Relaxed structures from a DFT study of S on Si's site in Si (Fd-3m)

They can include metastable forms, forms that only their symmetry keeps from distorting, and reference structures, such as a clean host or a free molecule. Many lattices were held, and may come from another functional.

A supercell with the defect (1 S and 63 Si atoms, charge +1, net moment 1 μB), relaxed in r2SCAN:
64
Lattice="0 0 10.8796 0 -10.8796 0 10.8796 0 0" pbc="T T T"
S 0.68 -10.2 0.68
Si 6.119 -10.2 0.68
Si 3.403 -7.477 0.702
Si 8.836 -7.477 0.657
Si 0.68 -4.76 0.68
Si 6.12 -4.76 0.68
Si 3.403 -2.044 0.657
Si 8.836 -2.044 0.702
Si 4.77 -8.838 2.042
Si 2.042 -6.11 2.042
Si 7.483 -6.123 2.044
Si 4.757 -3.397 2.044
Si 10.197 -3.41 2.042
Si 7.47 -0.682 2.042
Si 10.148 -8.788 2.092
Si 2.092 -0.733 2.092
Si 3.403 -10.178 3.403
Si 8.836 -10.222 3.403
Si 0.702 -7.476 3.403
Si 6.122 -7.478 3.402
Si 3.402 -4.758 3.402
Si 8.837 -4.763 3.402
Si 0.658 -2.044 3.403
Si 6.117 -2.043 3.402
Si 2.042 -8.838 4.769
Si 7.483 -8.835 4.756
Si 4.761 -6.119 4.761
Si 10.195 -6.123 4.756
Si 2.045 -3.397 4.756
Si 7.478 -3.402 4.761
Si 4.757 -0.685 4.756
Si 10.197 -0.682 4.769
Si 0.68 -10.2 6.119
Si 6.12 -10.2 6.12
Si 3.402 -7.478 6.122
Si 8.837 -7.478 6.117
Si 0.68 -4.76 6.12
Si 6.12 -4.76 6.12
Si 3.402 -2.043 6.117
Si 8.837 -2.043 6.122
Si 4.757 -8.835 7.483
Si 10.197 -8.838 7.47
Si 2.045 -6.123 7.483
Si 7.478 -6.119 7.478
Si 4.761 -3.402 7.478
Si 10.195 -3.397 7.483
Si 2.042 -0.682 7.47
Si 7.483 -0.685 7.483
Si 3.403 -10.222 8.836
Si 8.836 -10.178 8.836
Si 0.658 -7.477 8.836
Si 6.117 -7.478 8.837
Si 3.402 -4.763 8.837
Si 8.837 -4.758 8.837
Si 0.702 -2.044 8.836
Si 6.122 -2.043 8.837
Si 2.092 -8.788 10.147
Si 10.148 -0.732 10.147
Si 7.47 -8.838 10.197
Si 4.757 -6.123 10.195
Si 10.197 -6.11 10.197
Si 2.042 -3.41 10.197
Si 7.483 -3.397 10.195
Si 4.769 -0.682 10.197

A supercell with the defect (1 S and 215 Si atoms, charge +1, net moment 1 μB), relaxed in r2SCAN:
216
Lattice="0 0 16.3194 0 -16.3194 0 16.3194 0 0" pbc="T T T"
S 0.673 -15.632 0.687
Si 6.126 -15.639 0.681
Si 11.551 -15.64 0.68
Si 3.407 -12.909 0.703
Si 8.839 -12.918 0.68
Si 14.283 -12.923 0.651
Si 0.68 -10.191 0.68
Si 6.121 -10.2 0.681
Si 11.565 -10.205 0.676
Si 3.401 -7.48 0.68
Si 8.841 -7.481 0.68
Si 14.278 -7.479 0.68
Si 0.679 -4.766 0.681
Si 6.117 -4.757 0.678
Si 11.56 -4.761 0.681
Si 3.4 -2.04 0.661
Si 8.84 -2.041 0.68
Si 14.269 -2.047 0.703
Si 4.772 -14.276 2.043
Si 10.196 -14.278 2.041
Si 7.481 -11.557 2.04
Si 12.928 -11.568 2.044
Si 2.043 -11.543 2.042
Si 4.762 -8.837 2.04
Si 10.203 -8.843 2.041
Si 15.638 -8.836 2.041
Si 2.04 -6.122 2.041
Si 7.478 -6.118 2.041
Si 12.917 -6.121 2.04
Si 4.754 -3.395 2.046
Si 10.197 -3.402 2.04
Si 15.636 -3.412 2.043
Si 7.482 -0.68 2.041
Si 12.903 -0.683 2.042
Si 15.607 -14.247 2.072
Si 2.094 -0.735 2.115
Si 14.283 -15.668 3.397
Si 3.407 -15.616 3.41
Si 8.839 -15.64 3.401
Si 0.709 -12.923 3.397
Si 6.126 -12.914 3.405
Si 11.56 -12.922 3.397
Si 3.406 -10.193 3.405
Si 8.841 -10.2 3.4
Si 14.282 -10.2 3.397
Si 0.68 -7.479 3.401
Si 6.121 -7.48 3.4
Si 11.56 -7.482 3.4
Si 3.398 -4.762 3.398
Si 8.84 -4.761 3.4
Si 14.275 -4.766 3.405
Si 0.657 -2.048 3.41
Si 6.121 -2.039 3.398
Si 11.553 -2.046 3.405
Si 2.043 -14.278 4.777
Si 7.481 -14.279 4.762
Si 12.928 -14.275 4.752
Si 4.762 -11.557 4.762
Si 10.201 -11.559 4.76
Si 15.635 -11.568 4.752
Si 2.04 -8.837 4.761
Si 7.481 -8.839 4.76
Si 12.919 -8.841 4.76
Si 4.76 -6.12 4.76
Si 10.199 -6.121 4.76
Si 15.639 -6.122 4.762
Si 2.045 -3.4 4.759
Si 7.479 -3.4 4.76
Si 12.917 -3.402 4.762
Si 4.76 -0.685 4.759
Si 10.197 -0.68 4.761
Si 15.638 -0.683 4.777
Si 0.68 -15.64 6.128
Si 6.121 -15.638 6.119
Si 11.565 -15.644 6.114
Si 3.406 -12.914 6.127
Si 8.841 -12.92 6.12
Si 14.282 -12.922 6.119
Si 0.684 -10.206 6.114
Si 6.123 -10.198 6.121
Si 11.56 -10.2 6.119
Si 3.401 -7.479 6.121
Si 8.84 -7.48 6.12
Si 14.28 -7.482 6.12
Si 0.679 -4.761 6.119
Si 6.12 -4.76 6.119
Si 11.558 -4.763 6.121
Si 3.399 -2.039 6.12
Si 8.839 -2.041 6.121
Si 14.274 -2.046 6.127
Si 4.762 -14.28 7.482
Si 10.203 -14.279 7.476
Si 15.638 -14.278 7.484
Si 2.04 -11.558 7.482
Si 7.481 -11.559 7.48
Si 12.919 -11.559 7.479
Si 4.76 -8.839 7.481
Si 10.199 -8.84 7.48
Si 15.639 -8.843 7.476
Si 2.04 -6.119 7.48
Si 7.48 -6.12 7.48
Si 12.919 -6.121 7.48
Si 4.76 -3.4 7.48
Si 10.199 -3.401 7.481
Si 15.64 -3.402 7.482
Si 2.041 -0.681 7.483
Si 7.479 -0.68 7.48
Si 12.918 -0.68 7.482
Si 3.401 -15.64 8.84
Si 8.841 -15.64 8.838
Si 14.278 -15.64 8.84
Si 0.68 -12.918 8.84
Si 6.121 -12.919 8.84
Si 11.56 -12.92 8.838
Si 3.401 -10.198 8.841
Si 8.84 -10.199 8.839
Si 14.28 -10.2 8.838
Si 0.68 -7.481 8.838
Si 6.121 -7.48 8.839
Si 11.559 -7.48 8.839
Si 3.4 -4.761 8.839
Si 8.84 -4.761 8.839
Si 14.279 -4.761 8.84
Si 0.68 -2.041 8.84
Si 6.121 -2.04 8.839
Si 11.558 -2.041 8.841
Si 2.04 -14.278 10.197
Si 7.478 -14.278 10.201
Si 12.917 -14.279 10.198
Si 4.76 -11.559 10.2
Si 10.199 -11.559 10.198
Si 15.639 -11.557 10.198
Si 2.04 -8.839 10.201
Si 7.48 -8.839 10.2
Si 12.919 -8.839 10.198
Si 4.76 -6.12 10.199
Si 10.199 -6.12 10.2
Si 15.638 -6.118 10.201
Si 2.039 -3.4 10.199
Si 7.48 -3.4 10.199
Si 12.919 -3.4 10.2
Si 4.76 -0.679 10.199
Si 10.199 -0.68 10.201
Si 15.638 -0.68 10.197
Si 0.679 -15.639 11.553
Si 6.117 -15.642 11.562
Si 11.56 -15.638 11.559
Si 3.398 -12.921 11.558
Si 8.84 -12.919 11.558
Si 14.275 -12.915 11.553
Si 0.679 -10.2 11.559
Si 6.12 -10.2 11.559
Si 11.558 -10.198 11.557
Si 3.4 -7.48 11.559
Si 8.84 -7.48 11.559
Si 14.279 -7.48 11.558
Si 0.682 -4.757 11.562
Si 6.122 -4.762 11.558
Si 11.56 -4.76 11.559
Si 3.404 -2.044 11.556
Si 8.84 -2.04 11.559
Si 14.281 -2.038 11.558
Si 4.754 -14.273 12.925
Si 10.197 -14.28 12.917
Si 15.636 -14.276 12.908
Si 2.045 -11.56 12.92
Si 7.479 -11.559 12.919
Si 12.917 -11.557 12.917
Si 4.76 -8.84 12.92
Si 10.199 -8.839 12.919
Si 15.64 -8.837 12.917
Si 2.039 -6.12 12.919
Si 7.48 -6.12 12.919
Si 12.919 -6.12 12.919
Si 4.761 -3.401 12.918
Si 10.2 -3.4 12.92
Si 15.633 -3.394 12.925
Si 2.04 -0.68 12.91
Si 7.48 -0.679 12.919
Si 12.92 -0.685 12.92
Si 3.4 -15.659 14.28
Si 8.84 -15.64 14.278
Si 14.269 -15.616 14.272
Si 0.657 -12.909 14.272
Si 6.121 -12.921 14.281
Si 11.553 -12.914 14.273
Si 3.399 -10.2 14.281
Si 8.839 -10.198 14.279
Si 14.274 -10.193 14.273
Si 0.68 -7.48 14.278
Si 6.121 -7.48 14.279
Si 11.558 -7.479 14.279
Si 3.404 -4.763 14.275
Si 8.84 -4.761 14.279
Si 14.281 -4.762 14.281
Si 0.699 -2.04 14.28
Si 6.123 -2.044 14.275
Si 11.56 -2.039 14.281
Si 7.482 -14.278 15.639
Si 12.903 -14.278 15.636
Si 2.094 -14.204 15.585
Si 4.76 -11.56 15.635
Si 10.197 -11.558 15.639
Si 15.638 -11.543 15.636
Si 2.041 -8.836 15.638
Si 7.479 -8.839 15.64
Si 12.918 -8.837 15.639
Si 4.76 -6.12 15.64
Si 10.199 -6.119 15.64
Si 15.638 -6.122 15.639
Si 2.04 -3.41 15.64
Si 7.48 -3.4 15.64
Si 12.92 -3.4 15.635
Si 4.77 -0.68 15.64
Si 10.196 -0.681 15.638
Si 15.565 -0.734 15.585

A supercell with the defect (1 S and 63 Si atoms, charge +1, net moment 1 μB), relaxed in HSE06 with r2SCAN's correction to the forces for the k-mesh:
64
Lattice="0 0 10.8634 0 -10.8634 0 10.8634 0 0" pbc="T T T"
S 0.682 -10.187 0.677
Si 6.112 -10.186 0.678
Si 3.399 -7.466 0.702
Si 8.825 -7.467 0.655
Si 0.68 -4.754 0.678
Si 6.112 -4.754 0.678
Si 3.399 -2.041 0.655
Si 8.824 -2.041 0.702
Si 4.762 -8.823 2.04
Si 2.038 -6.099 2.04
Si 7.472 -6.114 2.042
Si 4.748 -3.39 2.042
Si 10.181 -3.404 2.04
Si 7.457 -0.68 2.04
Si 10.137 -8.779 2.084
Si 2.083 -0.725 2.086
Si 3.399 -10.162 3.397
Si 8.825 -10.209 3.396
Si 0.704 -7.467 3.396
Si 6.115 -7.467 3.396
Si 3.399 -4.751 3.396
Si 8.825 -4.757 3.396
Si 0.656 -2.041 3.397
Si 6.109 -2.041 3.396
Si 7.472 -8.821 4.75
Si 10.179 -6.114 4.75
Si 2.038 -8.823 4.764
Si 4.753 -6.108 4.755
Si 2.041 -3.39 4.75
Si 7.466 -3.395 4.755
Si 4.748 -0.683 4.75
Si 10.181 -0.68 4.764
Si 0.68 -10.186 6.109
Si 6.112 -10.185 6.109
Si 3.399 -7.467 6.113
Si 8.825 -7.467 6.107
Si 0.68 -4.754 6.11
Si 6.112 -4.754 6.11
Si 3.398 -2.04 6.107
Si 8.825 -2.041 6.112
Si 4.748 -8.821 7.474
Si 10.181 -8.823 7.459
Si 2.041 -6.113 7.474
Si 7.466 -6.108 7.468
Si 4.753 -3.395 7.468
Si 10.179 -3.39 7.474
Si 2.038 -0.68 7.46
Si 7.471 -0.683 7.473
Si 3.399 -10.208 8.822
Si 8.824 -10.162 8.822
Si 0.656 -7.466 8.822
Si 6.109 -7.467 8.823
Si 3.398 -4.756 8.823
Si 8.825 -4.751 8.823
Si 0.703 -2.041 8.823
Si 6.114 -2.04 8.823
Si 2.083 -8.778 10.139
Si 10.136 -0.725 10.139
Si 7.457 -8.823 10.183
Si 4.748 -6.113 10.181
Si 10.181 -6.099 10.183
Si 2.038 -3.404 10.183
Si 7.471 -3.39 10.181
Si 4.761 -0.68 10.183

A supercell with the defect (1 S and 63 Si atoms, charge +1, net moment 1 μB), relaxed in PBEsol with r2SCAN's correction to the forces for the k-mesh:
64
Lattice="0 0 10.8716 0 -10.8716 0 10.8716 0 0" pbc="T T T"
S 0.68 -10.193 0.679
Si 6.116 -10.193 0.678
Si 3.398 -7.475 0.703
Si 8.828 -7.469 0.655
Si 0.681 -4.758 0.678
Si 6.115 -4.756 0.678
Si 3.403 -2.044 0.651
Si 8.834 -2.039 0.703
Si 4.767 -8.829 2.042
Si 2.039 -6.104 2.042
Si 7.475 -6.116 2.046
Si 4.75 -3.391 2.045
Si 10.188 -3.408 2.042
Si 7.463 -0.68 2.042
Si 10.133 -8.774 2.097
Si 2.084 -0.724 2.076
Si 3.398 -10.168 3.396
Si 8.828 -10.216 3.402
Si 0.704 -7.469 3.402
Si 6.118 -7.471 3.4
Si 3.4 -4.755 3.399
Si 8.83 -4.759 3.4
Si 0.656 -2.039 3.396
Si 6.114 -2.041 3.399
Si 2.039 -8.829 4.768
Si 7.475 -8.826 4.755
Si 4.755 -6.113 4.759
Si 10.185 -6.116 4.755
Si 2.042 -3.391 4.75
Si 7.472 -3.396 4.759
Si 4.75 -0.683 4.75
Si 10.188 -0.68 4.767
Si 0.68 -10.193 6.114
Si 6.115 -10.194 6.115
Si 3.4 -7.473 6.117
Si 8.83 -7.472 6.112
Si 0.681 -4.756 6.115
Si 6.117 -4.758 6.113
Si 3.402 -2.044 6.108
Si 8.832 -2.041 6.117
Si 4.75 -8.827 7.48
Si 10.188 -8.83 7.464
Si 2.042 -6.121 7.481
Si 7.472 -6.113 7.475
Si 4.758 -3.399 7.473
Si 10.186 -3.391 7.48
Si 2.042 -0.683 7.461
Si 7.48 -0.683 7.481
Si 3.403 -10.221 8.827
Si 8.834 -10.168 8.832
Si 0.656 -7.475 8.832
Si 6.114 -7.473 8.83
Si 3.402 -4.763 8.828
Si 8.832 -4.755 8.83
Si 0.708 -2.044 8.828
Si 6.122 -2.043 8.828
Si 2.083 -8.796 10.147
Si 10.155 -0.724 10.148
Si 7.463 -8.83 10.191
Si 4.75 -6.121 10.188
Si 10.188 -6.104 10.191
Si 2.042 -3.411 10.189
Si 7.48 -3.391 10.189
Si 4.769 -0.683 10.189
